Relaxed structures: Zr2Pt2GaBi

Films of Zr2Pt2GaBi with (110) faces were cut to different thicknesses. Each has the bulk's composition, and bare surfaces. The in-plane lattice was held at the bulk's, and all atoms relaxed.

The (110) surface of Zr2Pt2GaBi (I-42d), 4.5 Å film, relaxed in r2SCAN:
12
Lattice="7.7689 -0.0018 0 -2.5615 7.3345 0 0 0 15.3737" pbc="T T F"
Bi 1.423 7.307 6.157
Zr 1.4 1.733 6.719
Zr 3.976 5.468 6.677
Pt -1.284 6.4 6.724
Pt 3.87 2.789 6.799
Ga 6.259 3.801 6.842
Ga 2.375 3.802 8.532
Pt -0.014 2.79 8.574
Pt 2.6 6.399 8.649
Zr 5.284 1.732 8.654
Zr 0.092 5.469 8.697
Bi -2.462 7.308 9.217

The (110) surface of Zr2Pt2GaBi (I-42d), 4.5 Å film, relaxed in PBEsol:
12
Lattice="7.7169 0 0 -2.5426 7.286 0 0 0 15.3737" pbc="T T F"
Bi 1.414 7.252 6.17
Zr 1.381 1.723 6.741
Zr 3.948 5.439 6.667
Pt -1.269 6.358 6.734
Pt 3.845 2.772 6.776
Ga 6.225 3.778 6.843
Ga 2.367 3.778 8.531
Zr 5.24 1.723 8.632
Pt -0.014 2.772 8.597
Pt 2.59 6.358 8.64
Zr 0.09 5.439 8.707
Bi -2.445 7.252 9.204

The (110) surface of Zr2Pt2GaBi (I-42d), 4.5 Å film, relaxed in r2SCAN+rVV10:
12
Lattice="7.7419 -0.0013 0 -2.5521 7.3091 0 0 0 15.3737" pbc="T T F"
Bi 1.418 7.279 6.163
Zr 1.383 1.735 6.706
Zr 3.96 5.453 6.673
Pt -1.275 6.379 6.72
Pt 3.86 2.774 6.793
Ga 6.245 3.785 6.841
Ga 2.374 3.785 8.533
Pt -0.011 2.775 8.581
Zr 5.254 1.735 8.668
Zr 0.089 5.453 8.7
Pt 2.596 6.379 8.653
Bi -2.453 7.279 9.211

The (110) surface of Zr2Pt2GaBi (I-42d), 6.7 Å film, relaxed in r2SCAN:
18
Lattice="7.7689 -0.0018 0 -2.5615 7.3345 0 0 0 17.6078" pbc="T T F"
Bi 1.413 7.259 6.239
Zr 3.894 5.429 6.625
Zr 1.429 1.796 6.709
Pt 3.871 2.811 6.744
Pt -1.287 6.331 6.653
Ga 6.271 3.792 6.806
Pt 0.059 2.811 8.73
Bi 7.737 0.021 8.804
Zr 5.169 1.845 8.804
Ga 2.58 3.683 8.804
Zr 0.079 5.459 8.804
Pt 2.573 6.351 8.878
Ga 3.694 0.162 10.802
Pt 3.829 2.752 10.864
Zr 3.983 5.392 10.899
Zr 1.365 1.867 10.983
Pt -1.194 6.462 10.954
Bi -1.181 3.607 11.368

The (110) surface of Zr2Pt2GaBi (I-42d), 6.7 Å film, relaxed in PBEsol:
18
Lattice="7.7169 0 0 -2.5426 7.286 0 0 0 17.6078" pbc="T T F"
Bi 1.408 7.215 6.261
Zr 3.873 5.397 6.642
Zr 1.413 1.784 6.721
Pt 3.847 2.787 6.746
Pt -1.271 6.296 6.652
Ga 6.237 3.765 6.821
Pt 0.055 2.794 8.738
Bi 7.69 0.019 8.804
Zr 5.132 1.836 8.804
Ga 2.563 3.66 8.804
Zr 0.071 5.43 8.804
Pt 2.554 6.314 8.87
Ga 3.674 0.157 10.787
Pt 3.811 2.736 10.861
Zr 3.955 5.364 10.887
Zr 1.355 1.851 10.966
Pt -1.189 6.411 10.956
Bi -1.174 3.579 11.347

The (110) surface of Zr2Pt2GaBi (I-42d), 6.7 Å film, relaxed in r2SCAN+rVV10:
18
Lattice="7.7419 -0.0013 0 -2.5521 7.3091 0 0 0 17.6078" pbc="T T F"
Bi 1.407 7.236 6.246
Zr 3.879 5.41 6.623
Zr 1.406 1.796 6.696
Pt 3.854 2.795 6.748
Pt -1.282 6.31 6.655
Ga 6.256 3.773 6.807
Pt 0.062 2.797 8.735
Bi 7.716 0.017 8.804
Zr 5.155 1.836 8.804
Ga 2.574 3.669 8.804
Zr 0.081 5.439 8.804
Pt 2.57 6.327 8.873
Ga 3.689 0.158 10.801
Pt 3.821 2.748 10.86
Zr 3.957 5.389 10.912
Zr 1.36 1.863 10.985
Pt -1.191 6.439 10.952
Bi -1.179 3.595 11.362

The (110) surface of Zr2Pt2GaBi (I-42d), 8.9 Å film, relaxed in r2SCAN:
24
Lattice="7.7689 -0.0018 0 -2.5615 7.3345 0 0 0 19.842" pbc="T T F"
Bi 1.422 7.27 6.19
Zr 3.92 5.421 6.614
Zr 1.428 1.816 6.656
Pt -1.283 6.38 6.707
Pt 3.853 2.806 6.771
Ga 6.256 3.803 6.852
Pt 0.09 2.812 8.671
Zr 5.108 1.781 8.802
Ga 2.601 3.676 8.848
Zr 0.125 5.514 8.777
Pt 2.583 6.351 8.815
Bi 7.745 0.033 8.88
Ga 3.881 0.009 10.994
Pt 3.863 2.683 11.027
Bi 6.464 3.7 10.962
Zr 3.827 5.448 11.04
Zr 1.406 1.847 11.065
Pt -1.19 6.479 11.171
Ga 7.537 0.136 12.99
Pt -0.002 2.713 13.135
Pt 2.573 6.474 13.071
Zr 5.201 1.753 13.228
Zr 0.147 5.484 13.186
Bi 2.703 3.603 13.652

The (110) surface of Zr2Pt2GaBi (I-42d), 8.9 Å film, relaxed in PBEsol:
24
Lattice="7.7169 0 0 -2.5426 7.286 0 0 0 19.842" pbc="T T F"
Bi 1.415 7.225 6.221
Zr 3.895 5.393 6.638
Zr 1.412 1.802 6.668
Pt -1.269 6.344 6.713
Pt 3.831 2.783 6.782
Ga 6.217 3.781 6.877
Pt 0.092 2.787 8.681
Zr 5.079 1.773 8.81
Zr 0.117 5.478 8.789
Pt 2.563 6.314 8.818
Bi 7.695 0.027 8.887
Ga 2.586 3.652 8.856
Ga 3.857 0.01 10.986
Pt 3.834 2.671 11.024
Bi 6.424 3.67 10.955
Zr 3.808 5.416 11.032
Zr 1.389 1.835 11.053
Pt -1.18 6.43 11.161
Ga 7.488 0.138 12.965
Pt 0.002 2.701 13.129
Pt 2.559 6.426 13.06
Zr 5.166 1.75 13.204
Zr 0.141 5.445 13.174
Bi 2.686 3.582 13.621

The (110) surface of Zr2Pt2GaBi (I-42d), 8.9 Å film, relaxed in r2SCAN+rVV10:
24
Lattice="7.7419 -0.0013 0 -2.5521 7.3091 0 0 0 19.842" pbc="T T F"
Bi 1.418 7.245 6.203
Zr 3.904 5.406 6.616
Zr 1.411 1.817 6.651
Pt -1.278 6.361 6.711
Pt 3.84 2.793 6.775
Ga 6.238 3.789 6.856
Pt 0.091 2.799 8.679
Zr 5.093 1.775 8.805
Ga 2.594 3.662 8.85
Zr 0.123 5.495 8.782
Pt 2.577 6.329 8.817
Bi 7.721 0.03 8.881
Ga 3.87 0.007 10.992
Pt 3.853 2.675 11.025
Bi 6.445 3.684 10.961
Zr 3.817 5.43 11.037
Zr 1.399 1.841 11.06
Pt -1.185 6.453 11.163
Ga 7.514 0.134 12.986
Pt -0.002 2.707 13.131
Pt 2.564 6.448 13.067
Zr 5.18 1.751 13.226
Zr 0.135 5.471 13.191
Bi 2.694 3.591 13.639

The (110) surface of Zr2Pt2GaBi (I-42d), 11.2 Å film, relaxed in r2SCAN:
30
Lattice="7.7689 -0.0018 0 -2.5615 7.3345 0 0 0 22.0762" pbc="T T F"
Bi 1.418 7.274 6.196
Zr 3.905 5.424 6.586
Zr 1.43 1.826 6.663
Pt -1.279 6.368 6.676
Pt 3.849 2.818 6.769
Ga 6.242 3.807 6.837
Pt 0.079 2.804 8.685
Bi 7.742 0.021 8.824
Zr 5.112 1.783 8.798
Zr 0.12 5.498 8.766
Pt 2.583 6.35 8.822
Ga 2.6 3.681 8.856
Zr 1.365 1.789 11.038
Pt 3.856 2.674 10.978
Bi -1.277 3.665 11.038
Zr 3.86 5.532 11.038
Ga 1.338 7.323 11.038
Pt -1.212 6.479 11.098
Ga 5.193 7.332 13.22
Zr 5.221 1.74 13.31
Bi 2.573 3.685 13.252
Zr 0.044 5.587 13.278
Pt 2.667 6.468 13.254
Pt -0.018 2.668 13.391
Ga 6.274 3.851 15.239
Pt -1.35 6.439 15.307
Zr 1.351 1.714 15.413
Pt 3.939 2.774 15.401
Zr 3.977 5.525 15.49
Bi 1.411 7.264 15.88

The (110) surface of Zr2Pt2GaBi (I-42d), 11.2 Å film, relaxed in PBEsol:
30
Lattice="7.7169 0 0 -2.5426 7.286 0 0 0 22.0762" pbc="T T F"
Bi 1.41 7.228 6.233
Zr 3.881 5.399 6.616
Zr 1.411 1.81 6.68
Pt -1.268 6.335 6.689
Pt 3.826 2.794 6.786
Ga 6.204 3.786 6.869
Pt 0.079 2.782 8.701
Bi 7.694 0.018 8.841
Zr 5.086 1.774 8.81
Zr 0.113 5.464 8.785
Pt 2.565 6.312 8.832
Ga 2.583 3.656 8.869
Zr 1.352 1.78 11.038
Pt 3.834 2.658 10.977
Bi -1.264 3.638 11.038
Zr 3.84 5.493 11.038
Ga 1.334 7.273 11.038
Pt -1.202 6.433 11.099
Bi 2.563 3.659 13.235
Pt 2.647 6.428 13.244
Ga 5.16 7.285 13.207
Zr 5.182 1.736 13.292
Zr 0.045 5.543 13.266
Pt -0.014 2.651 13.376
Ga 6.231 3.824 15.207
Pt -1.333 6.396 15.29
Zr 1.343 1.715 15.396
Pt 3.905 2.753 15.387
Zr 3.942 5.486 15.46
Bi 1.402 7.217 15.843

The (110) surface of Zr2Pt2GaBi (I-42d), 11.2 Å film, relaxed in r2SCAN+rVV10:
30
Lattice="7.7419 -0.0013 0 -2.5521 7.3091 0 0 0 22.0762" pbc="T T F"
Bi 1.413 7.249 6.212
Zr 3.89 5.409 6.592
Zr 1.411 1.827 6.66
Pt -1.274 6.35 6.684
Pt 3.835 2.804 6.777
Ga 6.225 3.792 6.845
Pt 0.079 2.792 8.696
Bi 7.718 0.019 8.831
Zr 5.098 1.777 8.803
Zr 0.118 5.48 8.775
Pt 2.576 6.329 8.827
Ga 2.592 3.667 8.861
Zr 1.359 1.784 11.038
Pt 3.845 2.666 10.979
Bi -1.27 3.65 11.038
Zr 3.849 5.511 11.038
Ga 1.336 7.296 11.038
Pt -1.207 6.454 11.098
Bi 2.568 3.67 13.245
Pt 2.658 6.444 13.249
Ga 5.177 7.306 13.215
Zr 5.202 1.735 13.301
Zr 0.045 5.564 13.273
Pt -0.015 2.659 13.38
Ga 6.255 3.835 15.231
Pt -1.341 6.418 15.299
Zr 1.335 1.719 15.416
Pt 3.921 2.764 15.392
Zr 3.959 5.507 15.485
Bi 1.406 7.239 15.864
